Relaxed structures: MnFe2CoNi8

Biaxial strain was applied to MnFe2CoNi8 in the (010) plane. Positive strain is tensile. Indices refer to the conventional cell of the ordered crystal (Pmm2). On the tetragonal axes of the simpler crystal in which Co and Ni aren't told apart, (010) is of the type {100}. The atoms and the rest of the lattice relaxed, so that the only stress is the imposed one.

MnFe2CoNi8 (Pmm2), -0.8% biaxial strain in the (010) plane, spin-polarized, relaxed in PBE (VASP):
{"group": "Pmm2", "cell": {"a": 3.511, "b": 3.602, "c": 10.549}, "sites": [["Co", "1c", 0.5, 0, 0.5051], ["Fe", "1a", 0, 0, 0.6647], ["Fe", "1a", 0, 0, 0.9994], ["Mn", "1a", 0, 0, 0.334], ["Ni", "1b", 0, 0.5, 0.164], ["Ni", "1b", 0, 0.5, 0.503], ["Ni", "1b", 0, 0.5, 0.833], ["Ni", "1c", 0.5, 0, 0.163], ["Ni", "1c", 0.5, 0, 0.8337], ["Ni", "1d", 0.5, 0.5, 0.3335], ["Ni", "1d", 0.5, 0.5, 0.668], ["Ni", "1d", 0.5, 0.5, 0.9986]]}

MnFe2CoNi8 (Pmm2), +0.8% biaxial strain in the (010) plane, spin-polarized, relaxed in PBE (VASP):
{"group": "Pmm2", "cell": {"a": 3.542, "b": 3.567, "c": 10.72}, "sites": [["Co", "1b", 0, 0.5, 0.4949], ["Fe", "1a", 0, 0, 0.0006], ["Fe", "1a", 0, 0, 0.3353], ["Mn", "1a", 0, 0, 0.6662], ["Ni", "1b", 0, 0.5, 0.1662], ["Ni", "1b", 0, 0.5, 0.837], ["Ni", "1c", 0.5, 0, 0.1671], ["Ni", "1c", 0.5, 0, 0.4967], ["Ni", "1c", 0.5, 0, 0.8362], ["Ni", "1d", 0.5, 0.5, 0.0016], ["Ni", "1d", 0.5, 0.5, 0.332], ["Ni", "1d", 0.5, 0.5, 0.6663]]}

MnFe2CoNi8 (Pmm2), +1.6% biaxial strain in the (010) plane, spin-polarized, relaxed in PBE (VASP):
{"group": "Pmm2", "cell": {"a": 3.51, "b": 3.595, "c": 10.805}, "sites": [["Co", "1b", 0, 0.5, 0.495], ["Fe", "1a", 0, 0, 0.0006], ["Fe", "1a", 0, 0, 0.3352], ["Mn", "1a", 0, 0, 0.6662], ["Ni", "1b", 0, 0.5, 0.1662], ["Ni", "1b", 0, 0.5, 0.8369], ["Ni", "1c", 0.5, 0, 0.1672], ["Ni", "1c", 0.5, 0, 0.4966], ["Ni", "1c", 0.5, 0, 0.8364], ["Ni", "1d", 0.5, 0.5, 0.0016], ["Ni", "1d", 0.5, 0.5, 0.332], ["Ni", "1d", 0.5, 0.5, 0.6662]]}

MnFe2CoNi8 (Pmm2), +1.6% biaxial strain in the (010) plane, other dimensions held, spin-polarized, relaxed in PBE (VASP):
{"group": "Pmm2", "cell": {"a": 3.572, "b": 3.595, "c": 10.805}, "sites": [["Co", "1b", 0, 0.5, 0.4945], ["Fe", "1a", 0, 0, 0.0006], ["Fe", "1a", 0, 0, 0.3354], ["Mn", "1a", 0, 0, 0.6662], ["Ni", "1b", 0, 0.5, 0.1662], ["Ni", "1b", 0, 0.5, 0.8373], ["Ni", "1c", 0.5, 0, 0.1671], ["Ni", "1c", 0.5, 0, 0.4965], ["Ni", "1c", 0.5, 0, 0.8365], ["Ni", "1d", 0.5, 0.5, 0.0017], ["Ni", "1d", 0.5, 0.5, 0.3319], ["Ni", "1d", 0.5, 0.5, 0.6663]]}
